Relaxed structures: Co3NiSi8

A uniaxial stress strained Co3NiSi8 along [010]. Positive strain is tensile. The atoms and the rest of the lattice relaxed, so that the only stress is the imposed one.

Co3NiSi8 (Cmmm), -2% uniaxial strain along [010], relaxed in PBEsol:
{"group": "Cmmm", "cell": {"a": 7.575, "b": 10.44, "c": 3.792}, "sites": [["Co", "2c", 0, 0.5, 0.5], ["Co", "4e", 0.25, 0.25, 0], ["Ni", "2d", 0, 0, 0.5], ["Si", "4i", 0, 0.1274, 0], ["Si", "4i", 0, 0.3757, 0], ["Si", "8q", 0.2465, 0.3739, 0.5]]}

Co3NiSi8 (Cmmm), -1% uniaxial strain along [010], relaxed in PBEsol:
{"group": "Cmmm", "cell": {"a": 7.547, "b": 10.546, "c": 3.778}, "sites": [["Co", "2c", 0, 0.5, 0.5], ["Co", "4e", 0.25, 0.25, 0], ["Ni", "2d", 0, 0, 0.5], ["Si", "4i", 0, 0.1275, 0], ["Si", "4i", 0, 0.3757, 0], ["Si", "8q", 0.2465, 0.3738, 0.5]]}

Co3NiSi8 (Cmmm), +1% uniaxial strain along [010], relaxed in PBEsol:
{"group": "Cmmm", "cell": {"a": 7.49, "b": 10.76, "c": 3.749}, "sites": [["Co", "2c", 0, 0.5, 0.5], ["Co", "4e", 0.25, 0.25, 0], ["Ni", "2d", 0, 0, 0.5], ["Si", "4i", 0, 0.1278, 0], ["Si", "4i", 0, 0.3757, 0], ["Si", "8q", 0.2466, 0.3737, 0.5]]}

Co3NiSi8 (Cmmm), +2% uniaxial strain along [010], relaxed in PBEsol:
{"group": "Cmmm", "cell": {"a": 7.463, "b": 10.866, "c": 3.736}, "sites": [["Co", "2c", 0, 0.5, 0.5], ["Co", "4e", 0.25, 0.25, 0], ["Ni", "2d", 0, 0, 0.5], ["Si", "4i", 0, 0.1279, 0], ["Si", "4i", 0, 0.3757, 0], ["Si", "8q", 0.2466, 0.3736, 0.5]]}

Co3NiSi8 (Cmmm), +2% uniaxial strain along [010], other dimensions held, relaxed in PBEsol:
{"group": "Cmmm", "cell": {"a": 7.518, "b": 10.866, "c": 3.764}, "sites": [["Co", "2c", 0, 0.5, 0.5], ["Co", "4e", 0.25, 0.25, 0], ["Ni", "2d", 0, 0, 0.5], ["Si", "4i", 0, 0.1279, 0], ["Si", "4i", 0, 0.3757, 0], ["Si", "8q", 0.2465, 0.3736, 0.5]]}
